Relaxed structures: Ag3Al

Films of Ag3Al with (11-20) faces were cut to different thicknesses. Each has the bulk's composition, and bare surfaces. The in-plane lattice was held at the bulk's, and all atoms relaxed.

Ag3Al (P-6m2), relaxed in r2SCAN:
{"group": "P-6m2", "cell": {"a": 2.908, "c": 9.15}, "sites": [["Ag", "1a", 0, 0, 0], ["Ag", "2h", "1/3", "2/3", 0.2613], ["Al", "1b", 0, 0, 0.5]]}

Ag3Al (P-6m2), relaxed in PBEsol:
{"group": "P-6m2", "cell": {"a": 2.89, "c": 9.033}, "sites": [["Ag", "1a", 0, 0, 0], ["Ag", "2h", "1/3", "2/3", 0.2611], ["Al", "1b", 0, 0, 0.5]]}

Ag3Al (P-6m2), relaxed in r2SCAN+SOC:
{"group": "P-6m2", "cell": {"a": 2.907, "c": 9.146}, "sites": [["Ag", "1a", 0, 0, 0], ["Ag", "2h", "1/3", "2/3", 0.2613], ["Al", "1b", 0, 0, 0.5]]}

The (11-20) surface of Ag3Al (P-6m2), 4.3 Å film, relaxed in r2SCAN:
12
Lattice="9.1508 0 0 0 5.0367 0 0 0 15.8984" pbc="T T F"
Ag 2.401 0.896 6.531
Ag 6.75 0.896 6.531
Al 4.575 2.406 6.514
Ag 0 2.523 6.552
Ag 0 0.025 7.949
Ag 2.371 3.404 7.949
Ag 6.78 3.404 7.949
Al 4.575 4.91 7.949
Ag 0 2.523 9.346
Ag 2.401 0.896 9.368
Ag 6.75 0.896 9.368
Al 4.575 2.406 9.385

The (11-20) surface of Ag3Al (P-6m2), 4.3 Å film, relaxed in PBEsol:
12
Lattice="9.0328 0 0 0 5.0049 0 0 0 15.8984" pbc="T T F"
Al 4.516 2.415 6.492
Ag 2.38 0.886 6.551
Ag 6.653 0.886 6.551
Ag 0 2.499 6.572
Ag 0 0.02 7.949
Ag 2.342 3.375 7.949
Ag 6.691 3.375 7.949
Al 4.516 4.885 7.949
Ag 2.38 0.886 9.347
Ag 6.653 0.886 9.347
Ag 0 2.499 9.327
Al 4.516 2.415 9.406

The (11-20) surface of Ag3Al (P-6m2), 5.8 Å film, relaxed in r2SCAN:
16
Lattice="9.1508 0 0 0 5.0367 0 0 0 17.3476" pbc="T T F"
Ag 2.354 0.913 6.623
Ag 6.797 0.913 6.623
Ag 0 2.526 6.61
Al 4.575 2.364 6.778
Al 4.575 4.892 7.691
Ag 0 0.019 7.896
Ag 2.376 3.42 7.855
Ag 6.774 3.42 7.855
Ag 2.376 0.901 9.493
Ag 6.774 0.901 9.493
Ag 0 2.538 9.451
Al 4.575 2.374 9.657
Al 4.575 4.882 10.569
Ag 0 0.008 10.738
Ag 2.354 3.432 10.724
Ag 6.797 3.432 10.724

The (11-20) surface of Ag3Al (P-6m2), 5.8 Å film, relaxed in PBEsol:
16
Lattice="9.0328 0 0 0 5.0049 0 0 0 17.3476" pbc="T T F"
Ag 2.327 0.904 6.638
Ag 6.706 0.904 6.638
Ag 0 2.504 6.627
Al 4.516 2.368 6.709
Al 4.516 4.881 7.724
Ag 0 0.015 7.908
Ag 2.353 3.388 7.863
Ag 6.68 3.388 7.863
Ag 0 2.517 9.44
Ag 2.353 0.886 9.484
Ag 6.68 0.886 9.484
Al 4.516 2.378 9.623
Al 4.516 4.87 10.639
Ag 0 0.002 10.72
Ag 2.327 3.406 10.709
Ag 6.706 3.406 10.709

The (11-20) surface of Ag3Al (P-6m2), 7.2 Å film, relaxed in r2SCAN:
20
Lattice="9.1508 0 0 0 5.0367 0 0 0 18.7968" pbc="T T F"
Ag 2.394 0.9 6.56
Ag 6.757 0.9 6.56
Al 4.575 2.427 6.607
Ag 0 2.504 6.589
Ag 0 0.008 7.899
Ag 2.386 3.396 7.888
Ag 6.765 3.396 7.888
Al 4.575 4.966 7.881
Ag 2.38 0.844 9.398
Ag 6.771 0.844 9.398
Al 4.575 2.405 9.398
Ag 0 2.561 9.398
Ag 0 0.008 10.897
Ag 2.386 3.396 10.909
Ag 6.765 3.396 10.909
Al 4.575 4.966 10.916
Ag 2.394 0.9 12.237
Ag 6.757 0.9 12.237
Al 4.575 2.427 12.19
Ag 0 2.504 12.207

The (11-20) surface of Ag3Al (P-6m2), 7.2 Å film, relaxed in PBEsol:
20
Lattice="9.0328 0 0 0 5.0049 0 0 0 18.7968" pbc="T T F"
Ag 2.359 0.894 6.588
Ag 6.674 0.894 6.588
Al 4.516 2.423 6.56
Ag 0 2.485 6.624
Ag 0 0.004 7.927
Ag 2.361 3.37 7.906
Ag 6.671 3.37 7.906
Al 4.516 4.94 7.865
Ag 2.364 0.835 9.398
Ag 6.669 0.835 9.398
Al 4.516 2.41 9.398
Ag 0 2.535 9.398
Ag 0 0.004 10.87
Ag 2.361 3.37 10.891
Ag 6.671 3.37 10.891
Al 4.516 4.94 10.932
Ag 2.359 0.894 12.208
Ag 6.674 0.894 12.208
Al 4.516 2.423 12.236
Ag 0 2.485 12.173

The (11-20) surface of Ag3Al (P-6m2), 8.7 Å film, relaxed in r2SCAN:
24
Lattice="9.1508 0 0 0 5.0367 0 0 0 20.2461" pbc="T T F"
Ag 2.39 0.908 6.567
Ag 6.761 0.908 6.567
Al 4.575 2.404 6.575
Ag 0 2.491 6.59
Ag 2.387 3.407 7.854
Ag 6.764 3.407 7.854
Ag 0 5.033 7.889
Al 4.575 4.972 7.901
Ag 2.379 0.845 9.432
Ag 6.772 0.845 9.432
Ag 0 2.544 9.417
Al 4.575 2.456 9.415
Ag 0 0.025 10.829
Ag 2.379 3.364 10.814
Ag 6.772 3.364 10.814
Al 4.575 4.975 10.831
Al 4.575 2.454 12.345
Ag 2.387 0.889 12.392
Ag 6.764 0.889 12.392
Ag 0 2.514 12.357
Ag 2.39 3.426 13.679
Ag 6.761 3.426 13.679
Al 4.575 4.922 13.671
Ag 0 5.009 13.656

The (11-20) surface of Ag3Al (P-6m2), 8.7 Å film, relaxed in PBEsol:
24
Lattice="9.0328 0 0 0 5.0049 0 0 0 20.2461" pbc="T T F"
Al 4.516 2.403 6.537
Ag 2.354 0.902 6.601
Ag 6.678 0.902 6.601
Ag 0 2.472 6.639
Ag 2.363 3.382 7.882
Ag 6.67 3.382 7.882
Al 4.516 4.949 7.873
Ag 0 4.995 7.925
Ag 2.359 0.837 9.435
Ag 6.674 0.837 9.435
Al 4.516 2.449 9.404
Ag 0 2.517 9.427
Ag 0 0.015 10.819
Ag 2.359 3.339 10.811
Ag 6.674 3.339 10.811
Al 4.516 4.952 10.842
Ag 0 2.493 12.321
Ag 2.363 0.88 12.365
Ag 6.67 0.88 12.365
Al 4.516 2.447 12.373
Ag 2.354 3.405 13.645
Ag 6.678 3.405 13.645
Ag 0 4.974 13.608
Al 4.516 4.906 13.71

The (11-20) surface of Ag3Al (P-6m2), 8.7 Å film, relaxed in r2SCAN+SOC:
24
Lattice="9.146 0 0 0 5.0352 0 0 0 20.2461" pbc="T T F"
Ag 2.389 0.908 6.57
Ag 6.757 0.908 6.57
Al 4.573 2.403 6.576
Ag 0 2.49 6.591
Ag 2.386 3.406 7.855
Ag 6.76 3.406 7.855
Ag 0 5.031 7.89
Al 4.573 4.97 7.902
Ag 2.378 0.845 9.432
Ag 6.768 0.845 9.432
Ag 0 2.543 9.416
Al 4.573 2.456 9.417
Ag 0 0.025 10.83
Ag 2.378 3.362 10.814
Ag 6.768 3.362 10.814
Al 4.573 4.974 10.829
Al 4.573 2.453 12.344
Ag 2.386 0.888 12.391
Ag 6.76 0.888 12.391
Ag 0 2.514 12.356
Ag 2.389 3.426 13.676
Ag 6.757 3.426 13.676
Al 4.573 4.921 13.67
Ag 0 5.008 13.655
